Relaxed structures: SiO2

Biaxial strain was applied to SiO2 in the (001) plane. Positive strain is tensile. The atoms and the rest of the lattice relaxed, so that the only stress is the imposed one.

SiO2 (C2/c), +0.75% biaxial strain in the (001) plane, relaxed in r2SCAN (VASP):
{"group": "C2/c", "cell": {"a": 7.205, "b": 12.492, "c": 7.131, "beta": 119.85}, "sites": [["O", "4c", 0.25, 0.25, 0], ["O", "4e", 0, 0.1312, 0.25], ["O", "8f", 0.0769, 0.3722, 0.5602], ["O", "8f", 0.2155, 0.0382, 0.98], ["O", "8f", 0.234, 0.1455, 0.6723], ["Si", "8f", 0.1807, 0.358, 0.071], ["Si", "8f", 0.2176, 0.0913, 0.4595]]}

SiO2 (C2/c), +0.75% biaxial strain in the (001) plane, relaxed in PBEsol (VASP):
{"group": "C2/c", "cell": {"a": 7.236, "b": 12.546, "c": 7.157, "beta": 119.88}, "sites": [["O", "4c", 0.25, 0.25, 0], ["O", "4e", 0, 0.1313, 0.25], ["O", "8f", 0.0775, 0.3722, 0.5617], ["O", "8f", 0.215, 0.0385, 0.9806], ["O", "8f", 0.2341, 0.1458, 0.672], ["Si", "8f", 0.1804, 0.358, 0.0709], ["Si", "8f", 0.2179, 0.091, 0.4595]]}

SiO2 (C2/c), +1.5% biaxial strain in the (001) plane, relaxed in r2SCAN (VASP):
{"group": "C2/c", "cell": {"a": 7.258, "b": 12.585, "c": 7.126, "beta": 120.17}, "sites": [["O", "4c", 0.25, 0.25, 0], ["O", "4e", 0, 0.1281, 0.25], ["O", "8f", 0.0782, 0.3705, 0.5599], ["O", "8f", 0.2223, 0.0382, 0.9835], ["O", "8f", 0.2337, 0.1446, 0.6723], ["Si", "8f", 0.1791, 0.3574, 0.0696], ["Si", "8f", 0.2194, 0.0905, 0.4603]]}

SiO2 (C2/c), +1.5% biaxial strain in the (001) plane, relaxed in PBEsol (VASP):
{"group": "C2/c", "cell": {"a": 7.29, "b": 12.64, "c": 7.154, "beta": 120.21}, "sites": [["O", "4d", 0.25, 0.25, 0.5], ["O", "4e", 0, 0.1278, 0.75], ["O", "8f", 0.0788, 0.3701, 0.061], ["O", "8f", 0.2226, 0.0386, 0.4847], ["O", "8f", 0.2332, 0.1448, 0.172], ["Si", "8f", 0.1787, 0.3574, 0.5695], ["Si", "8f", 0.2197, 0.0901, 0.9604]]}

SiO2 (C2/c), +2.25% biaxial strain in the (001) plane, relaxed in r2SCAN (VASP):
{"group": "C2/c", "cell": {"a": 7.312, "b": 12.678, "c": 7.12, "beta": 120.49}, "sites": [["O", "4c", 0.25, 0.25, 0], ["O", "4e", 0, 0.1247, 0.25], ["O", "8f", 0.0794, 0.3688, 0.5596], ["O", "8f", 0.2291, 0.0383, 0.9871], ["O", "8f", 0.2334, 0.1436, 0.6723], ["Si", "8f", 0.1773, 0.357, 0.0682], ["Si", "8f", 0.2212, 0.0896, 0.461]]}

SiO2 (C2/c), +2.25% biaxial strain in the (001) plane, relaxed in PBEsol (VASP):
{"group": "C2/c", "cell": {"a": 7.344, "b": 12.733, "c": 7.147, "beta": 120.53}, "sites": [["O", "4d", 0.25, 0.25, 0.5], ["O", "4e", 0, 0.1244, 0.75], ["O", "8f", 0.0801, 0.3684, 0.0605], ["O", "8f", 0.2298, 0.0386, 0.4885], ["O", "8f", 0.2327, 0.1438, 0.172], ["Si", "8f", 0.1769, 0.3569, 0.5681], ["Si", "8f", 0.2216, 0.0892, 0.9613]]}

SiO2 (C2/c), +2.25% biaxial strain in the (001) plane, other dimensions held, relaxed in r2SCAN (VASP):
{"group": "C2/c", "cell": {"a": 7.312, "b": 12.678, "c": 7.178, "beta": 120.07}, "sites": [["O", "4c", 0.25, 0.25, 0], ["O", "4e", 0, 0.1237, 0.25], ["O", "8f", 0.078, 0.3682, 0.5542], ["O", "8f", 0.2295, 0.0384, 0.9867], ["O", "8f", 0.2303, 0.1427, 0.6718], ["Si", "8f", 0.1782, 0.3569, 0.0704], ["Si", "8f", 0.2199, 0.0897, 0.4616]]}

SiO2 (C2/c), +2.25% biaxial strain in the (001) plane, other dimensions held, relaxed in PBEsol (VASP):
{"group": "C2/c", "cell": {"a": 7.344, "b": 12.733, "c": 7.205, "beta": 120.12}, "sites": [["O", "4d", 0.25, 0.25, 0.5], ["O", "4e", 0, 0.1222, 0.75], ["O", "8f", 0.0789, 0.3667, 0.0531], ["O", "8f", 0.227, 0.1426, 0.1711], ["O", "8f", 0.233, 0.0387, 0.4908], ["Si", "8f", 0.1776, 0.3567, 0.5702], ["Si", "8f", 0.2203, 0.0891, 0.9627]]}
